Computed properties of Au2HgSiSSe3 (Cm)

This crystal was modelled from Ag2HgSiSSe3 (Cm) by replacing Ag by Au.

We optimised the atoms and lattice with plane-wave HSE06 in VASP, keeping the symmetry. We then ran r2SCAN+D3(BJ) (GPAW) on the result. For comparison we relaxed it with r2SCAN (VASP) and the machine-learned potential MACE-MPA-0.

Computing times, on virtual CPUs of a shared Intel Xeon server
Method | k-points | One run
HSE06 (VASP) | 2×2×2 | not given
r2SCAN (VASP) | 5×5×4 | not given
r2SCAN+D3(BJ) (GPAW) | 5×5×4 | 7.8 min on 2 CPUs
r2SCAN-L (VASP) | 5×5×4 | not given
r2SCANh (VASP) | 3×3×3 | not given
MACE-MPA-0 | n/a | under 1 s on 1 CPU
One run is the wall time to compute the 8-atom cell from scratch, at fixed geometry with those k-points, plus any analysis of its bands, orbitals and charges, which differs between methods. Semilocal runs correct the energies, forces and stresses of HSE06 (VASP) for a coarse k-mesh, and a single run's time leaves them out.

Spin-orbit coupling is left out of the properties listed below, though the crystal holds Hg. The formation energy's elemental references include the S8 molecule. Optical values are for the mean permittivity over polarisations, from direct transitions, broadened by 0.1 eV or more, and lack excitons, local fields and phonons. They have a k-mesh of their own (8×8×6), which can leave them a few per cent off. For HSE06 they come from its own bands, often on a coarser mesh. The onset of absorption is not the band gap. In tests on known crystals, it was typically 23% too low in PBEsol and 8% too low in r2SCAN, but 9% too high with the hybrid HSE06. In tests on transparent crystals, the index at 589 nm was typically 11% too high in PBEsol and 6% too high in r2SCAN, and 3 or 4% off with the hybrid HSE06. The HSE06 k-mesh is coarse, which can put its gap about 0.1 eV off.

The crystal is monoclinic (Cm). Its primitive cell in extended XYZ format, in Å:
8
Lattice="4.4752 -3.94 -0.0745 4.4752 3.94 -0.0745 -4.5423 0 5.9894" pbc="T T T"
Si -1.994 0 2.836
S -0.136 0 1.79
Se 5.195 0 1.222
Se 2.097 -2.101 4.094
Se 2.097 2.101 4.094
Au 3.657 -2.412 0.021
Au 3.657 2.412 0.021
Hg 3.279 0 2.92

Si has 1 S at 2.13 and 3 Se at 2.29 to 2.30 Å; Hg has 3 Se at 2.56 to 2.68 Å.

Property | HSE06 | r2SCAN | MACE-MPA-0 | r2SCAN+D3(BJ)
Band gap (eV) | 1.56 | 0.82 | n/a | 1.04
Formation energy (eV/atom) | −0.246 | −0.219 | −0.194 | n/a
Volume per atom (Å³) | 26.07 | 25.37 | 26.41 | n/a
Onset of strong absorption (10 per μm), in eV | 2.83 | 2.13 | n/a | n/a
Reflectance at 589 nm (%) | 24.0 | 33.0 | n/a | n/a
Refractive index at 589 nm | 2.92 | 3.64 | n/a | n/a

In HSE06 the gap is nearly direct; the valence edge is mainly Se p and Au d. PBEsol in the program GPAW disagrees on the band gap, giving 0.42 eV.

At 0 K, MACE-MPA-0 finds it unstable against strain.